PtCoFe6 (R-3m)

PtCoFe6 was derived from MnCoNi6 (R-3m; itself made from Ni3Fe by substitution) by replacing Mn by Pt, then replacing Ni by Fe.

The DFT code relaxed the cell in PBEsol, with the DFT code's soft PAW datasets, plane waves to 420 eV, Gaussian smearing of 0.1 eV. A copy was also relaxed with the machine-learned potential PET-OMat-S.

Computing times, on virtual CPUs of a shared Intel Xeon (Granite Rapids) server
Method | k-points | One run
PBEsol | 10×10×10 | 2.1 min on 4 CPUs
PET-OMat-S | n/a | under 1 s on 1 CPU
One run is the wall time to compute the 8-atom cell from scratch, at fixed geometry with those k-points, plus any analysis of its bands, orbitals and charges, which differs between methods.

The density of states is a broadened average over interpolated bands, and can be 20% or more from the value at the Fermi level itself. Bulk PtCoFe6 was computed with parallel spins. At its relaxed geometry under PBEsol, the lower of two antiparallel starts ends about 50 meV per magnetic atom higher, and no other order was tried.

Formation energy (eV/atom): PBEsol gives −0.020, PET-OMat-S gives −0.056
Spin moment per atom (μB): PBEsol gives 2.26
Volume per atom (Å³): PBEsol gives 11.80, PET-OMat-S gives 12.30
Bulk modulus (GPa): PET-OMat-S gives 167
Density of states at E_F (states/eV per atom): PBEsol gives 0.66

It has no band gap in PBEsol, and the states at the Fermi level are mainly Fe d. The force field EAM disagrees on the bulk modulus, giving 213 GPa.

At 0 K, PET-OMat-S finds no imaginary vibration in a supercell of 32 atoms.

Trigonal, R-3m (No. 166, hexagonal axes), with a = 4.056 Å, c = 19.881 Å
Pt 3a (0, 0, 0)
Co 3b (0, 0, 1/2)
Fe 6c (0, 0, 0.1287), 6c (0, 0, 0.3799), 6c (0, 0, 0.2498)